VNbO4 (I41md)

The starting structure is that of NbO2 (P4_2/mnm), with 1/2 of the Nb replaced by V in one ordered arrangement.

VASP relaxed the cell in PBEsol, with PBE PAW potentials (O, V_sv, Nb_sv), a 520 eV cutoff, Gaussian smearing of 0.1 eV. That geometry also served for r2SCAN (VASP). A copy was also relaxed with the machine-learned potential PET-OMat-S.

Computing times, on virtual CPUs of a shared server
Method | k-points | One run
PBEsol (VASP) | 7×7×7 | 4.2 min on 2 CPUs
r2SCAN (VASP) | 7×7×7 | 6.3 min on 4 CPUs
PET-OMat-S | n/a | under 1 s on 1 CPU
One run is the wall time to compute the 12-atom cell from scratch, at fixed geometry with those k-points, plus any analysis of its bands, orbitals and charges, which differs between methods.

The density of states is a broadened average over interpolated bands, and can be 20% or more from the value at the Fermi level itself. Bulk VNbO4 was computed with parallel spins. At its relaxed geometry under PBEsol, one antiparallel start ends about 120 meV per magnetic atom higher, and no other order was tried. The k-mesh alone can make changes of about 3% in the density of states, so its trend here is hardly resolved.

data_VNbO4
_symmetry_space_group_name_H-M 'I41md'
_symmetry_Int_Tables_number 109
_cell_length_a 6.625
_cell_length_b 6.625
_cell_length_c 5.892
_cell_angle_alpha 90
_cell_angle_beta 90
_cell_angle_gamma 90
loop_
_atom_site_label
_atom_site_fract_x
_atom_site_fract_y
_atom_site_fract_z
O1 0.199 0 0.4958
O2 0 0.2945 0.248
V1 0 0 0.2491
Nb1 0 0 0.7633

Property | Method and value
Band gap (eV) | PBEsol gives 0.00, r2SCAN gives 0.15
Formation energy (eV/atom) | PBEsol gives −2.616
Spin moment per atom (μB) | PBEsol gives 0.33, r2SCAN gives 0.33
Volume per atom (Å³) | PBEsol gives 10.78, PET-OMat-S gives 11.65
Bulk modulus (GPa) | PET-OMat-S gives 194
Density of states within 0.4 eV of E_F (states/eV per atom) | PBEsol gives 0.41

It has no band gap in PBEsol, and the states at the Fermi level are mainly V d.

A sample of this composition has been made, with a cell that fits P42/mnm (Ding et al., 2023).

At 0 K, PET-OMat-S finds no imaginary vibration at the zone centre.